Relaxed structures: U2O2Te

In U2O2Te, every U atom was replaced by Y, La, Ce or Gd. Each began in the structure of U2O2Te, and the atoms and the lattice relaxed within its symmetry.

U2O2Te (I4/mmm), spin-polarized, relaxed in r2SCAN (VASP):
{"group": "I4/mmm", "cell": {"a": 4.001, "c": 12.635}, "sites": [["O", "4d", 0, 0.5, 0.25], ["Te", "2a", 0, 0, 0], ["U", "4e", 0, 0, 0.3481]]}

Ce2O2Te (I4/mmm), spin-polarized, relaxed in PBEsol (our DFT code):
{"group": "I4/mmm", "cell": {"a": 3.983, "c": 12.632}, "sites": [["Ce", "4e", 0, 0, 0.3448], ["O", "4d", 0, 0.5, 0.25], ["Te", "2a", 0, 0, 0]]}

Ce2O2Te (I4/mmm), spin-polarized, relaxed in r2SCAN (VASP):
{"group": "I4/mmm", "cell": {"a": 4.062, "c": 12.881}, "sites": [["Ce", "4e", 0, 0, 0.3425], ["O", "4d", 0, 0.5, 0.25], ["Te", "2a", 0, 0, 0]]}

Y2O2Te (I4/mmm), held on the lattice of U2O2Te, relaxed in PBEsol (our DFT code):
{"group": "I4/mmm", "cell": {"a": 3.878, "c": 12.154}, "sites": [["O", "4d", 0, 0.5, 0.25], ["Te", "2a", 0, 0, 0], ["Y", "4e", 0, 0, 0.3383]]}

Y2O2Te (I4/mmm), held on the lattice of U2O2Te, relaxed in r2SCAN (VASP):
{"group": "I4/mmm", "cell": {"a": 4.001, "c": 12.636}, "sites": [["O", "4d", 0, 0.5, 0.25], ["Te", "2a", 0, 0, 0], ["Y", "4e", 0, 0, 0.3341]]}
